Relaxed structures: MgSe

Biaxial strain was applied to MgSe in the (110) plane. Positive strain is tensile. The atoms and the rest of the lattice relaxed, so that the only stress is the imposed one.

MgSe (Fm-3m), +1.5% biaxial strain in the (110) plane, relaxed in r2SCAN (VASP):
{"group": "Immm", "cell": {"a": 3.834, "b": 3.921, "c": 5.546}, "sites": [["Mg", "2a", 0, 0, 0], ["Se", "2c", 0, 0, 0.5]]}

MgSe (Fm-3m), +1.5% biaxial strain in the (110) plane, relaxed in PBEsol (Quantum ESPRESSO):
{"group": "Immm", "cell": {"a": 3.822, "b": 3.912, "c": 5.532}, "sites": [["Mg", "2a", 0, 0, 0], ["Se", "2c", 0, 0, 0.5]]}

MgSe (Fm-3m), +1.5% biaxial strain in the (110) plane, relaxed in LDA (GPAW):
{"group": "Immm", "cell": {"a": 3.78, "b": 3.869, "c": 5.471}, "sites": [["Mg", "2a", 0, 0, 0], ["Se", "2c", 0, 0, 0.5]]}

MgSe (Fm-3m), +1.5% biaxial strain in the (110) plane, relaxed in SCAN (VASP):
{"group": "Immm", "cell": {"a": 3.829, "b": 3.916, "c": 5.538}, "sites": [["Mg", "2a", 0, 0, 0], ["Se", "2c", 0, 0, 0.5]]}

MgSe (Fm-3m), +3% biaxial strain in the (110) plane, relaxed in r2SCAN (VASP):
{"group": "Immm", "cell": {"a": 3.808, "b": 3.979, "c": 5.628}, "sites": [["Mg", "2a", 0, 0, 0], ["Se", "2c", 0, 0, 0.5]]}

MgSe (Fm-3m), +3% biaxial strain in the (110) plane, relaxed in PBEsol (Quantum ESPRESSO):
{"group": "Immm", "cell": {"a": 3.794, "b": 3.969, "c": 5.614}, "sites": [["Mg", "2a", 0, 0, 0], ["Se", "2c", 0, 0, 0.5]]}

MgSe (Fm-3m), +3% biaxial strain in the (110) plane, relaxed in LDA (GPAW):
{"group": "Immm", "cell": {"a": 3.752, "b": 3.926, "c": 5.552}, "sites": [["Mg", "2a", 0, 0, 0], ["Se", "2c", 0, 0, 0.5]]}

MgSe (Fm-3m), +3% biaxial strain in the (110) plane, relaxed in SCAN (VASP):
{"group": "Immm", "cell": {"a": 3.802, "b": 3.974, "c": 5.62}, "sites": [["Mg", "2a", 0, 0, 0], ["Se", "2c", 0, 0, 0.5]]}

MgSe (Fm-3m), +4.5% biaxial strain in the (110) plane, relaxed in r2SCAN (VASP):
{"group": "Immm", "cell": {"a": 3.784, "b": 4.037, "c": 5.71}, "sites": [["Mg", "2a", 0, 0, 0], ["Se", "2c", 0, 0, 0.5]]}

MgSe (Fm-3m), +4.5% biaxial strain in the (110) plane, relaxed in PBEsol (Quantum ESPRESSO):
{"group": "Immm", "cell": {"a": 3.769, "b": 4.027, "c": 5.695}, "sites": [["Mg", "2a", 0, 0, 0], ["Se", "2c", 0, 0, 0.5]]}

MgSe (Fm-3m), +4.5% biaxial strain in the (110) plane, relaxed in LDA (GPAW):
{"group": "Immm", "cell": {"a": 3.727, "b": 3.983, "c": 5.633}, "sites": [["Mg", "2a", 0, 0, 0], ["Se", "2c", 0, 0, 0.5]]}

MgSe (Fm-3m), +4.5% biaxial strain in the (110) plane, relaxed in SCAN (VASP):
{"group": "Immm", "cell": {"a": 3.778, "b": 4.032, "c": 5.702}, "sites": [["Mg", "2a", 0, 0, 0], ["Se", "2c", 0, 0, 0.5]]}

MgSe (Fm-3m), +4.5% biaxial strain in the (110) plane, other dimensions held, relaxed in r2SCAN (VASP):
{"group": "Immm", "cell": {"a": 3.864, "b": 4.037, "c": 5.71}, "sites": [["Mg", "2a", 0, 0, 0], ["Se", "2c", 0, 0, 0.5]]}

MgSe (Fm-3m), +4.5% biaxial strain in the (110) plane, other dimensions held, relaxed in PBEsol (Quantum ESPRESSO):
{"group": "Immm", "cell": {"a": 3.854, "b": 4.027, "c": 5.695}, "sites": [["Mg", "2a", 0, 0, 0], ["Se", "2c", 0, 0, 0.5]]}

MgSe (Fm-3m), +4.5% biaxial strain in the (110) plane, other dimensions held, relaxed in LDA (GPAW):
{"group": "Immm", "cell": {"a": 3.811, "b": 3.983, "c": 5.633}, "sites": [["Mg", "2a", 0, 0, 0], ["Se", "2c", 0, 0, 0.5]]}

MgSe (Fm-3m), +4.5% biaxial strain in the (110) plane, other dimensions held, relaxed in SCAN (VASP):
{"group": "Immm", "cell": {"a": 3.858, "b": 4.032, "c": 5.702}, "sites": [["Mg", "2a", 0, 0, 0], ["Se", "2c", 0, 0, 0.5]]}
